Relaxed structures: YbAuSb

The outermost plane of Au on both faces of a (10-10) film of YbAuSb was replaced by Cu, Pd or Ag. The film has 12 atoms in its cell. They relaxed, at the in-plane lattice that an earlier step gave it.

A (10-10) film of YbAuSb, about 8 Å thick, relaxed in PBEsol:
12
Lattice="4.6556 0 0 0 7.4049 0 0 0 19.7199" pbc="T T F"
Sb 0 5.323 6.422
Au 0 2.571 6.662
Yb 2.328 7.238 7.587
Yb 2.328 3.747 7.911
Sb 0 1.43 9.12
Au 0 5.896 9.153
Au 2.328 2.194 10.567
Sb 2.328 5.133 10.6
Yb 0 0.044 11.809
Yb 0 3.536 12.133
Au 2.328 6.274 13.058
Sb 2.328 1.621 13.298

A (10-10) film of YbAuSb, about 8 Å thick, with Cu for the outermost Au, relaxed in PBEsol:
12
Lattice="4.6556 0 0 0 7.4049 0 0 0 19.8768" pbc="T T F"
Sb 0 5.325 6.558
Cu 0 2.855 6.877
Yb 2.328 7.111 7.905
Yb 2.328 3.77 8.178
Sb 0 1.508 8.981
Au 0 5.637 9.323
Au 2.328 1.935 10.554
Sb 2.328 5.21 10.896
Yb 0 0.068 11.699
Yb 0 3.409 11.971
Cu 2.328 6.557 13
Sb 2.328 1.622 13.319

A (10-10) film of YbAuSb, about 8 Å thick, with Pd for the outermost Au, relaxed in PBEsol:
12
Lattice="4.6556 0 0 0 7.4049 0 0 0 19.8768" pbc="T T F"
Sb 0 5.322 6.537
Pd 0 2.668 6.881
Yb 2.328 7.217 7.734
Yb 2.328 3.743 8.028
Sb 0 1.442 9.139
Au 0 5.814 9.271
Au 2.328 2.111 10.606
Sb 2.328 5.145 10.738
Yb 0 0.041 11.849
Yb 0 3.514 12.143
Pd 2.328 6.37 12.996
Sb 2.328 1.619 13.34

A (10-10) film of YbAuSb, about 8 Å thick, with Ag for the outermost Au, relaxed in PBEsol:
12
Lattice="4.6556 0 0 0 7.4049 0 0 0 19.8768" pbc="T T F"
Sb 0 5.336 6.535
Ag 0 2.562 6.584
Yb 2.328 7.199 7.762
Yb 2.328 3.773 8.05
Sb 0 1.491 9.115
Au 0 5.845 9.267
Au 2.328 2.143 10.609
Sb 2.328 5.193 10.762
Yb 0 0.071 11.827
Yb 0 3.496 12.115
Sb 2.328 1.634 13.342
Ag 2.328 6.264 13.293
